Relaxed structures: TiRhP

One point defect at a time was put into TiRhP: Ti vacancy; Rh-on-Ti antisite; Ti-on-Rh antisite. The perfect cell has 27 atoms. Its lattice was held, and the atoms relaxed.

A neutral Ti vacancy in TiRhP (P31m), 27-atom cell, relaxed in r2SCAN:
26
Lattice="-3.1252 5.413 -3.6541 6.2504 0 -3.6541 -3.1252 -5.413 -3.6541" pbc="T T T"
Rh 0.794 -1.366 -9.128
Rh -1.575 0 -9.144
Rh 0.794 1.366 -9.128
Ti 1.836 -3.159 -7.322
Ti -1.279 -2.226 -7.319
Ti -3.669 0 -7.303
P 0.098 0 -7.289
Ti -1.279 2.226 -7.319
Ti 1.836 3.159 -7.322
Rh -1.591 0 -5.559
Rh -2.289 -4.01 -5.492
P 0.008 -3.622 -5.475
P -3.129 -1.796 -5.459
P 3.119 -1.791 -5.509
Rh 0.785 -1.404 -5.464
Rh 0.785 1.404 -5.464
P -3.129 1.796 -5.459
P 3.119 1.791 -5.509
P 0.008 3.622 -5.475
Rh -2.289 4.01 -5.492
Rh 4.615 0 -5.438
Ti -1.304 -2.224 -3.625
P -0.073 0 -3.65
Ti 2.564 0 -3.647
Ti -1.304 2.224 -3.625
P -0.017 0 -0.029

A neutral Ti vacancy in TiRhP (P31m), 27-atom cell, relaxed in PBEsol:
26
Lattice="-3.1086 5.3842 -3.625 6.2171 0 -3.625 -3.1086 -5.3842 -3.625" pbc="T T T"
Rh -1.557 0 -9.069
Rh 0.792 -1.357 -9.047
Rh 0.792 1.357 -9.047
Ti 1.83 -3.163 -7.262
Ti -1.277 -2.213 -7.258
Ti -1.277 2.213 -7.258
Ti 1.83 3.163 -7.262
Ti -3.651 0 -7.249
P 0.062 0 -7.228
P 3.098 -1.779 -5.47
Rh -1.582 0 -5.466
P 3.098 1.779 -5.47
Rh -2.291 -3.994 -5.447
P 0.006 -3.605 -5.438
P -3.114 -1.78 -5.406
Rh 0.777 -1.392 -5.432
Rh 4.6 0 -5.432
Rh 0.777 1.392 -5.432
P -3.114 1.78 -5.406
P 0.006 3.605 -5.438
Rh -2.291 3.994 -5.447
Ti -1.284 -2.228 -3.601
P -0.037 0 -3.623
Ti 2.554 0 -3.621
Ti -1.284 2.228 -3.601
P -0.012 0 -0.028

A neutral Rh-on-Ti antisite in TiRhP (P31m), 27-atom cell, relaxed in r2SCAN:
27
Lattice="-3.1252 5.413 -3.6541 6.2504 0 -3.6541 -3.1252 -5.413 -3.6541" pbc="T T T"
Rh 0.8 -1.44 -9.148
Rh -1.565 0 -9.147
Rh 0.8 1.44 -9.148
Ti -3.701 0 -7.363
Ti 1.849 -3.162 -7.303
Ti -1.281 -2.194 -7.307
P 0.034 0 -7.298
Rh 2.493 0 -7.334
Ti -1.281 2.194 -7.307
Ti 1.849 3.162 -7.303
Rh -2.334 -3.936 -5.464
P 0 -3.627 -5.477
P -3.141 -1.756 -5.514
Rh 0.808 -1.436 -5.486
Rh -1.601 0 -5.468
Rh 4.609 0 -5.5
Rh 0.808 1.436 -5.486
P -3.141 1.756 -5.514
P 0 3.627 -5.477
Rh -2.334 3.936 -5.464
P 3.116 -1.774 -5.436
P 3.116 1.774 -5.436
Ti -1.228 -2.203 -3.659
Ti -1.228 2.203 -3.659
P 0.037 0 -3.633
Ti 2.545 0 -3.588
P -0.024 0 -0.036

A neutral Rh-on-Ti antisite in TiRhP (P31m), 27-atom cell, relaxed in PBEsol:
27
Lattice="-3.1086 5.3842 -3.625 6.2171 0 -3.625 -3.1086 -5.3842 -3.625" pbc="T T T"
Rh 0.796 -1.416 -9.077
Rh -1.556 0 -9.075
Rh 0.796 1.416 -9.077
Ti -3.675 0 -7.306
Rh 2.491 0 -7.268
Ti 1.838 -3.144 -7.243
Ti -1.276 -2.183 -7.248
P 0.034 0 -7.24
Ti -1.276 2.183 -7.248
Ti 1.838 3.144 -7.243
P -3.124 -1.754 -5.47
Rh 4.589 0 -5.455
P -3.124 1.754 -5.47
Rh -2.324 -3.935 -5.426
P 0.001 -3.6 -5.434
P 3.1 -1.769 -5.396
Rh 0.804 -1.41 -5.437
Rh -1.593 0 -5.419
Rh 0.804 1.41 -5.437
P 3.1 1.769 -5.396
P 0.001 3.6 -5.434
Rh -2.324 3.935 -5.426
Ti -1.235 -2.192 -3.633
P 0.03 0 -3.605
Ti 2.54 0 -3.559
Ti -1.235 2.192 -3.633
P -0.021 0 -0.034

A neutral Ti-on-Rh antisite in TiRhP (P31m), 27-atom cell, relaxed in r2SCAN:
27
Lattice="-3.1252 5.413 -3.6541 6.2504 0 -3.6541 -3.1252 -5.413 -3.6541" pbc="T T T"
Rh 0.784 -1.405 -9.154
Rh 0.784 1.405 -9.154
Rh -1.679 0 -8.976
Ti 2.629 0 -7.374
Ti 1.82 -3.207 -7.284
Ti -1.297 -2.239 -7.278
Ti -3.744 0 -7.267
P 0.14 0 -7.344
Ti -1.297 2.239 -7.278
Ti 1.82 3.207 -7.284
Ti -1.501 0 -5.585
Rh -2.341 -4.031 -5.507
P -0.016 -3.58 -5.45
P -3.145 -1.814 -5.497
P 3.15 -1.81 -5.495
Rh 0.858 -1.381 -5.484
Rh 0.858 1.381 -5.484
P -3.145 1.814 -5.497
P 3.15 1.81 -5.495
P -0.016 3.58 -5.45
Rh -2.341 4.031 -5.507
Rh 4.6 0 -5.44
Ti -1.316 -2.187 -3.703
P 0.012 0 -3.657
Ti -1.316 2.187 -3.703
Ti 2.602 0 -3.637
P 6.198 0 -3.625

A neutral Ti-on-Rh antisite in TiRhP (P31m), 27-atom cell, relaxed in PBEsol:
27
Lattice="-3.1086 5.3842 -3.625 6.2171 0 -3.625 -3.1086 -5.3842 -3.625" pbc="T T T"
Rh 0.775 -1.391 -9.082
Rh 0.775 1.391 -9.082
Rh -1.657 0 -8.909
P 0.137 0 -7.282
Ti 2.616 0 -7.317
Ti 1.81 -3.187 -7.227
Ti -1.285 -2.228 -7.221
Ti -3.72 0 -7.21
Ti -1.285 2.228 -7.221
Ti 1.81 3.187 -7.227
Rh -2.331 -4.015 -5.454
P -3.131 -1.808 -5.455
P 3.132 -1.799 -5.451
Ti -1.498 0 -5.539
P -3.131 1.808 -5.455
P 3.132 1.799 -5.451
Rh -2.331 4.015 -5.454
P -0.014 -3.563 -5.406
Rh 0.848 -1.364 -5.438
Rh 4.584 0 -5.407
Rh 0.848 1.364 -5.438
P -0.014 3.563 -5.406
Ti -1.306 -2.178 -3.674
Ti -1.306 2.178 -3.674
P 0.011 0 -3.627
Ti 2.586 0 -3.609
P 6.163 0 -3.598
